Relaxed structures: CdHg2Te3

Biaxial strain was applied to CdHg2Te3 in the (001) plane. Positive strain is tensile. The atoms and the rest of the lattice relaxed, so that the only stress is the imposed one.

CdHg2Te3 (Imm2), -2.4% biaxial strain in the (001) plane, relaxed in PBEsol (VASP):
{"group": "Imm2", "cell": {"a": 4.5, "b": 13.478, "c": 6.712}, "sites": [["Cd", "2b", 0, 0.5, 0.9986], ["Hg", "4d", 0, 0.1671, 0.0004], ["Te", "2a", 0, 0, 0.2507], ["Te", "4d", 0, 0.334, 0.25]]}

CdHg2Te3 (Imm2), -1.2% biaxial strain in the (001) plane, relaxed in PBEsol (VASP):
{"group": "Imm2", "cell": {"a": 4.555, "b": 13.644, "c": 6.606}, "sites": [["Cd", "2b", 0, 0.5, 0.9991], ["Hg", "4d", 0, 0.1668, 0.0001], ["Te", "2a", 0, 0, 0.2511], ["Te", "4d", 0, 0.3337, 0.2498]]}

CdHg2Te3 (Imm2), +1.2% biaxial strain in the (001) plane, relaxed in PBEsol (VASP):
{"group": "Imm2", "cell": {"a": 4.666, "b": 13.975, "c": 6.388}, "sites": [["Cd", "2b", 0, 0.5, 0.0003], ["Hg", "4d", 0, 0.1666, 0.0003], ["Te", "2a", 0, 0, 0.7485], ["Te", "4d", 0, 0.3335, 0.7504]]}

CdHg2Te3 (Imm2), +2.4% biaxial strain in the (001) plane, relaxed in PBEsol (VASP):
{"group": "Imm2", "cell": {"a": 4.721, "b": 14.141, "c": 6.278}, "sites": [["Cd", "2b", 0, 0.5, 0], ["Hg", "4d", 0, 0.1664, 0.0004], ["Te", "2a", 0, 0, 0.7482], ["Te", "4d", 0, 0.3334, 0.7505]]}

CdHg2Te3 (Imm2), +2.4% biaxial strain in the (001) plane, other dimensions held, relaxed in PBEsol (VASP):
{"group": "Imm2", "cell": {"a": 4.721, "b": 14.141, "c": 6.498}, "sites": [["Cd", "2b", 0, 0.5, 0.9997], ["Hg", "4d", 0, 0.1666, 0.9998], ["Te", "2a", 0, 0, 0.2512], ["Te", "4d", 0, 0.3334, 0.2498]]}
